Relaxed structures: NaNO2

In NaNO2, every Na atom was replaced by Li, K or Ag. Each began in the structure of NaNO2, and the atoms and the lattice relaxed within its symmetry.

LiNO2 (Imm2), relaxed in PBEsol+D3 (SIESTA):
{"group": "Imm2", "cell": {"a": 3.114, "b": 5.088, "c": 4.959}, "sites": [["Li", "2a", 0, 0, 0.4104], ["N", "2a", 0, 0, 0.8642], ["O", "4d", 0, 0.2093, 0.0071]]}

KNO2 (Imm2), relaxed in PBEsol (VASP):
{"group": "Imm2", "cell": {"a": 4.071, "b": 5.793, "c": 6.25}, "sites": [["K", "2a", 0, 0, 0.4192], ["N", "2a", 0, 0, 0.8841], ["O", "4d", 0, 0.1846, 0.9928]]}

KNO2 (Imm2), relaxed in PBEsol+D3 (SIESTA):
{"group": "Imm2", "cell": {"a": 4.038, "b": 5.726, "c": 6.186}, "sites": [["K", "2a", 0, 0, 0.4178], ["N", "2a", 0, 0, 0.8822], ["O", "4d", 0, 0.1881, 0.9945]]}

AgNO2 (Imm2), relaxed in PBEsol (VASP) (doubtful):
{"group": "Imm2", "cell": {"a": 3.328, "b": 6.415, "c": 4.988}, "sites": [["Ag", "2a", 0, 0, 0.4281], ["N", "2a", 0, 0, 0.8624], ["O", "4d", 0, 0.1655, 0.9992]]}

AgNO2 (Imm2), relaxed in r2SCAN (VASP):
{"group": "Imm2", "cell": {"a": 3.28, "b": 6.321, "c": 5.127}, "sites": [["Ag", "2a", 0, 0, 0.4258], ["N", "2a", 0, 0, 0.8655], ["O", "4d", 0, 0.1678, 0.9988]]}

AgNO2 (Imm2), relaxed in PBEsol+D3 (SIESTA):
{"group": "Imm2", "cell": {"a": 3.145, "b": 6.289, "c": 5.053}, "sites": [["Ag", "2a", 0, 0, 0.4273], ["N", "2a", 0, 0, 0.8616], ["O", "4d", 0, 0.17, 0]]}
